Computed properties of KBiSTe (P21/m)

KBiSTe was modelled from KBiSTe (R3m) by rearranging the K and Bi atoms into a pattern of space group Pm.

We optimised the atoms and lattice with plane-wave PBEsol in VASP, keeping the symmetry. We then ran the hybrid HSE06 (VASP) and r2SCAN (GPAW) on the result. For comparison we relaxed it with the machine-learned potential MACE-MPA-0.

Computing times, on virtual CPUs of a shared Intel Xeon server
Method | k-points | One run
PBEsol (VASP) | 3×6×3 | not given
r2SCAN (GPAW) | 3×6×3 | 7.4 min on 6 CPUs
MN15-L (VASP) | 3×6×3 | not given
RS-DDH (VASP) | 2×3×2 | not given
HSE06 (VASP) | 2×4×2 | not given
MACE-MPA-0 | n/a | under 1 s on 1 CPU
One run is the wall time to compute the 8-atom cell from scratch, at fixed geometry with those k-points, plus any analysis of its bands, orbitals and charges, which differs between methods. One run of RS-DDH (VASP) leaves out the run for its permittivity. Semilocal runs correct the energies, forces and stresses of HSE06 (VASP) for a coarse k-mesh, and a single run's time leaves them out.

Spin-orbit coupling is left out of the properties listed below, though the crystal holds Bi and Te. The formation energy's elemental references include the S8 molecule. The HSE06 k-mesh is coarse, which can put its gap about 0.05 eV off.

data_KBiSTe
_symmetry_space_group_name_H-M 'P21/m'
_symmetry_Int_Tables_number 11
_cell_length_a 7.484
_cell_length_b 4.305
_cell_length_c 8.088
_cell_angle_alpha 90
_cell_angle_beta 108.08
_cell_angle_gamma 90
loop_
_atom_site_label
_atom_site_fract_x
_atom_site_fract_y
_atom_site_fract_z
S1 0.0151 0.25 0.7993
K1 0.2091 0.25 0.4804
Bi1 0.2336 0.75 0.0026
Te1 0.4942 0.25 0.2285

K has 3 S at 3.20 to 3.33 and 3 Te at 3.38 to 3.44 Å; Bi has 3 S at 2.81 to 2.89 and 3 Te at 3.09 to 3.16 Å.

Property | PBEsol | HSE06 | MACE-MPA-0 | r2SCAN
Band gap (eV) | 1.08 | 1.71 | n/a | 1.44
Formation energy (eV/atom) | −0.688 | n/a | −0.714 | n/a
Volume per atom (Å³) | 30.97 | n/a | 32.50 | n/a
Bulk modulus (GPa) | n/a | n/a | 26 | n/a
Harmonic-mean electron mass (m_e) | 0.179 | 0.206 | n/a | 0.214
Harmonic-mean hole mass (m_e) | 0.90 | 0.89 | n/a | 0.92

In PBEsol the gap is indirect; the valence edge is mainly Te p and S p; the conduction edge is mainly Bi p.

At 0 K, MACE-MPA-0 finds no imaginary vibration in a supercell of 16 atoms.